Relaxed structures: CdH2O2

One point defect at a time was put into CdH2O2: H vacancy; O vacancy; Cd vacancy. The perfect cell has 30 atoms. Its lattice was held, and the atoms relaxed.

CdH2O2 (P-3m1), relaxed in LDA (SIESTA):
{"group": "P-3m1", "cell": {"a": 3.448, "c": 4.328}, "sites": [["Cd", "1a", 0, 0, 0], ["H", "2d", "1/3", "2/3", 0.4831], ["O", "2d", "1/3", "2/3", 0.2532]]}

A neutral H vacancy in CdH2O2 (P-3m1), 30-atom cell, spin-polarized, relaxed in rev-vdW-DF2 (VASP):
{"group": "P31m", "cell": {"a": 6.141, "c": 9.22}, "sites": [["Cd", "3c", 0, 0.6694, 0.9969], ["Cd", "3c", 0, 0.6742, 0.5049], ["H", "1a", 0, 0, 0.2338], ["H", "2b", "1/3", "2/3", 0.2219], ["H", "2b", "1/3", "2/3", 0.724], ["H", "3c", 0, 0.2701, 0.7768], ["H", "3c", 0, 0.3375, 0.2744], ["O", "1a", 0, 0, 0.1276], ["O", "1a", 0, 0, 0.6214], ["O", "2b", "1/3", "2/3", 0.1156], ["O", "2b", "1/3", "2/3", 0.6175], ["O", "3c", 0, 0.3256, 0.8772], ["O", "3c", 0, 0.3435, 0.3807]]}

A neutral H vacancy in CdH2O2 (P-3m1), 30-atom cell, spin-polarized, relaxed in LDA (SIESTA) (doubtful):
{"group": "P31m", "cell": {"a": 5.971, "c": 8.656}, "sites": [["Cd", "3c", 0, 0.3236, 0.4918], ["Cd", "3c", 0, 0.3313, 0.0044], ["H", "1a", 0, 0, 0.7501], ["H", "2b", "1/3", "2/3", 0.2648], ["H", "2b", "1/3", "2/3", 0.7651], ["H", "3c", 0, 0.6744, 0.7396], ["H", "3c", 0, 0.7722, 0.2318], ["O", "1a", 0, 0, 0.3558], ["O", "1a", 0, 0, 0.865], ["O", "2b", "1/3", "2/3", 0.38], ["O", "2b", "1/3", "2/3", 0.8804], ["O", "3c", 0, 0.6599, 0.6249], ["O", "3c", 0, 0.6778, 0.1324]]}

A neutral O vacancy in CdH2O2 (P-3m1), 30-atom cell, relaxed in r2SCAN+rVV10 (VASP):
{"group": "P31m", "cell": {"a": 6.081, "c": 9.102}, "sites": [["Cd", "3c", 0, 0.6686, 0.0037], ["Cd", "3c", 0, 0.676, 0.506], ["H", "1a", 0, 0, 0.2356], ["H", "1a", 0, 0, 0.6002], ["H", "2b", "1/3", "2/3", 0.232], ["H", "2b", "1/3", "2/3", 0.7315], ["H", "3c", 0, 0.3164, 0.777], ["H", "3c", 0, 0.3402, 0.2765], ["O", "1a", 0, 0, 0.1293], ["O", "2b", "1/3", "2/3", 0.1255], ["O", "2b", "1/3", "2/3", 0.6248], ["O", "3c", 0, 0.3338, 0.8827], ["O", "3c", 0, 0.3422, 0.3831]]}

A neutral O vacancy in CdH2O2 (P-3m1), 30-atom cell, relaxed in rev-vdW-DF2 (VASP):
{"group": "P31m", "cell": {"a": 6.141, "c": 9.22}, "sites": [["Cd", "3c", 0, 0.6687, 0.0036], ["Cd", "3c", 0, 0.6754, 0.5056], ["H", "1a", 0, 0, 0.2337], ["H", "1a", 0, 0, 0.5986], ["H", "2b", "1/3", "2/3", 0.2299], ["H", "2b", "1/3", "2/3", 0.7296], ["H", "3c", 0, 0.3153, 0.7791], ["H", "3c", 0, 0.3398, 0.2782], ["O", "1a", 0, 0, 0.1277], ["O", "2b", "1/3", "2/3", 0.1237], ["O", "2b", "1/3", "2/3", 0.6232], ["O", "3c", 0, 0.3332, 0.8844], ["O", "3c", 0, 0.3416, 0.3846]]}

A neutral O vacancy in CdH2O2 (P-3m1), 30-atom cell, relaxed in LDA (SIESTA):
{"group": "P31m", "cell": {"a": 5.971, "c": 8.656}, "sites": [["Cd", "3c", 0, 0.3224, 0.493], ["Cd", "3c", 0, 0.3308, 0.9961], ["H", "1a", 0, 0, 0.398], ["H", "1a", 0, 0, 0.7515], ["H", "2b", "1/3", "2/3", 0.2548], ["H", "2b", "1/3", "2/3", 0.7545], ["H", "3c", 0, 0.658, 0.7357], ["H", "3c", 0, 0.676, 0.2356], ["O", "1a", 0, 0, 0.8661], ["O", "2b", "1/3", "2/3", 0.3701], ["O", "2b", "1/3", "2/3", 0.8695], ["O", "3c", 0, 0.6558, 0.6205], ["O", "3c", 0, 0.6642, 0.1214]]}

A neutral Cd vacancy in CdH2O2 (P-3m1), 30-atom cell, spin-polarized, relaxed in r2SCAN+rVV10 (VASP):
{"group": "P-31m", "cell": {"a": 6.081, "c": 9.102}, "sites": [["Cd", "1b", 0, 0, 0.5], ["Cd", "2c", "1/3", "2/3", 0], ["Cd", "2d", "1/3", "2/3", 0.5], ["H", "6k", 0, 0.2799, 0.7244], ["H", "6k", 0, 0.43, 0.2293], ["O", "6k", 0, 0.3335, 0.6236], ["O", "6k", 0, 0.3683, 0.1302]]}

A neutral Cd vacancy in CdH2O2 (P-3m1), 30-atom cell, spin-polarized, relaxed in rev-vdW-DF2 (VASP):
{"group": "P-31m", "cell": {"a": 6.141, "c": 9.22}, "sites": [["Cd", "1b", 0, 0, 0.5], ["Cd", "2c", "1/3", "2/3", 0], ["Cd", "2d", "1/3", "2/3", 0.5], ["H", "6k", 0, 0.2803, 0.7227], ["H", "6k", 0, 0.4321, 0.2281], ["O", "6k", 0, 0.3334, 0.622], ["O", "6k", 0, 0.3677, 0.13]]}

A neutral Cd vacancy in CdH2O2 (P-3m1), 30-atom cell, spin-polarized, relaxed in LDA (SIESTA):
{"group": "P-31m", "cell": {"a": 5.971, "c": 8.656}, "sites": [["Cd", "1b", 0, 0, 0.5], ["Cd", "2c", "1/3", "2/3", 0], ["Cd", "2d", "1/3", "2/3", 0.5], ["H", "6k", 0, 0.267, 0.7365], ["H", "6k", 0, 0.4406, 0.2358], ["O", "6k", 0, 0.3345, 0.6298], ["O", "6k", 0, 0.3545, 0.1353]]}
